Relaxed structures: Mg2Sc2Cu

In Mg2Sc2Cu, every Cu atom was replaced by Li, Mn or Au. Each began in the structure of Mg2Sc2Cu, and the atoms and the lattice relaxed within its symmetry.

Mg2Sc2Cu (I4/mmm), relaxed in PBEsol (VASP):
{"group": "I4/mmm", "cell": {"a": 3.25, "c": 19.218}, "sites": [["Cu", "2a", 0, 0, 0], ["Mg", "4e", 0, 0, 0.1959], ["Sc", "4e", 0, 0, 0.4197]]}

Mg2Sc2Cu (I4/mmm), relaxed in r2SCAN (VASP):
{"group": "I4/mmm", "cell": {"a": 3.297, "c": 19.002}, "sites": [["Cu", "2a", 0, 0, 0], ["Mg", "4e", 0, 0, 0.1977], ["Sc", "4e", 0, 0, 0.4188]]}

Mg2Sc2Cu (I4/mmm), relaxed in LDA (SIESTA):
{"group": "I4/mmm", "cell": {"a": 3.173, "c": 19.118}, "sites": [["Cu", "2a", 0, 0, 0], ["Mg", "4e", 0, 0, 0.1958], ["Sc", "4e", 0, 0, 0.4198]]}

Mg2Sc2Au (I4/mmm), relaxed in PBEsol (VASP):
{"group": "I4/mmm", "cell": {"a": 3.385, "c": 18.544}, "sites": [["Au", "2a", 0, 0, 0], ["Mg", "4e", 0, 0, 0.1997], ["Sc", "4e", 0, 0, 0.4132]]}

Mg2Sc2Au (I4/mmm), relaxed in r2SCAN (VASP):
{"group": "I4/mmm", "cell": {"a": 3.424, "c": 18.519}, "sites": [["Au", "2a", 0, 0, 0], ["Mg", "4e", 0, 0, 0.2011], ["Sc", "4e", 0, 0, 0.4129]]}

Mg2Sc2Au (I4/mmm), relaxed in LDA (SIESTA):
{"group": "I4/mmm", "cell": {"a": 3.308, "c": 18.434}, "sites": [["Au", "2a", 0, 0, 0], ["Mg", "4e", 0, 0, 0.1998], ["Sc", "4e", 0, 0, 0.4122]]}

Mg2Sc2Li (I4/mmm), held on the lattice of Mg2Sc2Cu, relaxed in PBEsol (VASP):
{"group": "I4/mmm", "cell": {"a": 3.25, "c": 19.23}, "sites": [["Li", "2a", 0, 0, 0], ["Mg", "4e", 0, 0, 0.1983], ["Sc", "4e", 0, 0, 0.4117]]}
